Relaxed structures: Cu2AlBSe4

In Cu2AlBSe4, every Cu atom was replaced by Li or Au. Each began in the structure of Cu2AlBSe4, and the atoms and the lattice relaxed within its symmetry.

Cu2AlBSe4 (I-4), relaxed in PBEsol (VASP):
{"group": "I-4", "cell": {"a": 5.382, "c": 10.447}, "sites": [["Al", "2b", 0, 0, 0.5], ["B", "2c", 0, 0.5, 0.25], ["Cu", "2a", 0, 0, 0], ["Cu", "2d", 0, 0.5, 0.75], ["Se", "8g", 0.221, 0.2724, 0.1361]]}

Cu2AlBSe4 (I-4), relaxed in PBEsol+D3 (GPAW):
{"group": "I-4", "cell": {"a": 5.342, "c": 10.373}, "sites": [["Al", "2b", 0, 0, 0.5], ["B", "2c", 0, 0.5, 0.25], ["Cu", "2a", 0, 0, 0], ["Cu", "2d", 0, 0.5, 0.75], ["Se", "8g", 0.221, 0.2726, 0.1361]]}

Cu2AlBSe4 (I-4), relaxed in OFR2 (VASP):
{"group": "I-4", "cell": {"a": 5.389, "c": 10.441}, "sites": [["Al", "2b", 0, 0, 0.5], ["B", "2c", 0, 0.5, 0.25], ["Cu", "2a", 0, 0, 0], ["Cu", "2d", 0, 0.5, 0.75], ["Se", "8g", 0.2224, 0.2728, 0.1355]]}

Cu2AlBSe4 (I-4), relaxed in r2SCAN0 (VASP):
{"group": "I-4", "cell": {"a": 5.434, "c": 10.343}, "sites": [["Al", "2b", 0, 0, 0.5], ["B", "2c", 0, 0.5, 0.25], ["Cu", "2a", 0, 0, 0], ["Cu", "2d", 0, 0.5, 0.75], ["Se", "8g", 0.22, 0.7217, 0.3647]]}

Li2AlBSe4 (I-4), relaxed in OFR2 (VASP):
{"group": "I-4", "cell": {"a": 5.737, "c": 9.824}, "sites": [["Al", "2b", 0, 0, 0.5], ["B", "2c", 0, 0.5, 0.25], ["Li", "2a", 0, 0, 0], ["Li", "2d", 0, 0.5, 0.75], ["Se", "8g", 0.2076, 0.7198, 0.3666]]}

Li2AlBSe4 (I-4), relaxed in r2SCAN0 (VASP):
{"group": "I-4", "cell": {"a": 5.749, "c": 9.796}, "sites": [["Al", "2b", 0, 0, 0.5], ["B", "2c", 0, 0.5, 0.25], ["Li", "2a", 0, 0, 0], ["Li", "2d", 0, 0.5, 0.75], ["Se", "8g", 0.2034, 0.7195, 0.3668]]}

Li2AlBSe4 (I-4), relaxed in HSE06 (VASP):
{"group": "I-4", "cell": {"a": 5.76, "c": 9.848}, "sites": [["Al", "2b", 0, 0, 0.5], ["B", "2c", 0, 0.5, 0.25], ["Li", "2a", 0, 0, 0], ["Li", "2d", 0, 0.5, 0.75], ["Se", "8g", 0.2039, 0.7191, 0.3663]]}

Au2AlBSe4 (I-4), unstable to distortion according to a learned potential, relaxed in PBEsol (VASP):
{"group": "I-4", "cell": {"a": 5.67, "c": 10.513}, "sites": [["Al", "2b", 0, 0, 0.5], ["Au", "2a", 0, 0, 0], ["Au", "2d", 0, 0.5, 0.75], ["B", "2c", 0, 0.5, 0.25], ["Se", "8g", 0.2016, 0.722, 0.3632]]}

Au2AlBSe4 (I-4), unstable to distortion according to a learned potential, relaxed in PBEsol+D3 (GPAW):
{"group": "I-4", "cell": {"a": 5.646, "c": 10.347}, "sites": [["Al", "2b", 0, 0, 0.5], ["Au", "2a", 0, 0, 0], ["Au", "2d", 0, 0.5, 0.75], ["B", "2c", 0, 0.5, 0.25], ["Se", "8g", 0.2, 0.7221, 0.3633]]}

Au2AlBSe4 (I-4), unstable to distortion according to a learned potential, relaxed in r2SCAN0 (VASP):
{"group": "I-4", "cell": {"a": 5.708, "c": 10.391}, "sites": [["Al", "2b", 0, 0, 0.5], ["Au", "2a", 0, 0, 0], ["Au", "2d", 0, 0.5, 0.75], ["B", "2c", 0, 0.5, 0.25], ["Se", "8g", 0.1957, 0.723, 0.3642]]}
